Relaxed structures: AgCu

The outermost plane of Ag on both faces of a (001) film of AgCu was replaced by Ni, In or Ir. The film has 8 atoms in its cell. They relaxed, at the in-plane lattice that an earlier step gave it.

A (001) film of AgCu, about 9 Å thick, relaxed in PBEsol (Quantum ESPRESSO):
8
Lattice="4.8966 0 0 -0.7915 2.6692 0 0 0 20.1976" pbc="T T F"
Ag 0.847 1.703 6.597
Cu 3.313 2.434 7.285
Cu 2.195 0.651 8.578
Ag -0.254 1.377 9.388
Ag 2.211 2.108 10.809
Cu 0.553 0.164 11.62
Cu 3.541 1.05 12.913
Ag 1.11 1.781 13.601

A (001) film of AgCu, about 9 Å thick, relaxed in LDA (SIESTA):
8
Lattice="4.8966 0 0 -0.7915 2.6692 0 0 0 20.1976" pbc="T T F"
Ag 0.782 1.684 6.708
Cu 3.236 2.412 7.353
Cu 2.156 0.639 8.652
Ag -0.285 1.368 9.389
Ag 2.242 2.117 10.809
Cu 0.593 0.176 11.545
Cu 3.617 1.073 12.844
Ag 1.176 1.801 13.49

A (001) film of AgCu, about 9 Å thick, with Ni for the outermost Ag, spin-polarized, relaxed in PBEsol (Quantum ESPRESSO):
8
Lattice="4.8966 0 0 -0.7915 2.6692 0 0 0 19.9959" pbc="T T F"
Ni 0.757 1.676 6.858
Cu 3.3 2.431 7.139
Cu 2.192 0.65 8.472
Ag -0.267 1.373 9.275
Ag 2.224 2.112 10.721
Cu 0.557 0.165 11.524
Cu 3.553 1.054 12.857
Ni 1.2 1.808 13.138

A (001) film of AgCu, about 9 Å thick, with Ni for the outermost Ag, spin-polarized, relaxed in LDA (SIESTA):
8
Lattice="4.8966 0 0 -0.7915 2.6692 0 0 0 19.9959" pbc="T T F"
Ni 0.728 1.668 6.937
Cu 3.274 2.423 7.232
Cu 2.16 0.64 8.514
Ag -0.283 1.368 9.299
Ag 2.24 2.116 10.696
Cu 0.589 0.175 11.482
Cu 3.58 1.062 12.764
Ni 1.229 1.816 13.058

A (001) film of AgCu, about 9 Å thick, with In for the outermost Ag, relaxed in PBEsol (Quantum ESPRESSO):
8
Lattice="4.8966 0 0 -0.7915 2.6692 0 0 0 19.9959" pbc="T T F"
In 0.785 1.685 6.285
Cu 3.258 2.418 7.154
Cu 2.18 0.646 8.478
Ag -0.259 1.375 9.27
Ag 2.217 2.109 10.726
Cu 0.569 0.169 11.518
Cu 3.595 1.066 12.842
In 1.172 1.799 13.711

A (001) film of AgCu, about 9 Å thick, with In for the outermost Ag, relaxed in LDA (SIESTA):
8
Lattice="4.8966 0 0 -0.7915 2.6692 0 0 0 19.9959" pbc="T T F"
In 0.729 1.668 6.358
Cu 3.194 2.399 7.25
Cu 2.14 0.635 8.545
Ag -0.283 1.368 9.28
Ag 2.24 2.116 10.716
Cu 0.608 0.18 11.45
Cu 3.659 1.085 12.746
In 1.228 1.816 13.638

A (001) film of AgCu, about 9 Å thick, with Ir for the outermost Ag, relaxed in PBEsol (Quantum ESPRESSO):
8
Lattice="4.8966 0 0 -0.7915 2.6692 0 0 0 19.9959" pbc="T T F"
Ir 0.803 1.69 6.707
Cu 3.271 2.422 6.945
Cu 2.233 0.662 8.492
Ag -0.273 1.371 9.257
Ag 2.23 2.113 10.739
Cu 0.516 0.153 11.504
Cu 3.583 1.062 13.051
Ir 1.155 1.794 13.289

A (001) film of AgCu, about 9 Å thick, with Ir for the outermost Ag, relaxed in LDA (SIESTA):
8
Lattice="4.8966 0 0 -0.7915 2.6692 0 0 0 19.9959" pbc="T T F"
Ir 0.799 1.689 6.766
Cu 3.264 2.42 7.053
Cu 2.202 0.653 8.544
Ag -0.294 1.365 9.265
Ag 2.251 2.119 10.731
Cu 0.547 0.162 11.452
Cu 3.59 1.065 12.943
Ir 1.158 1.795 13.229
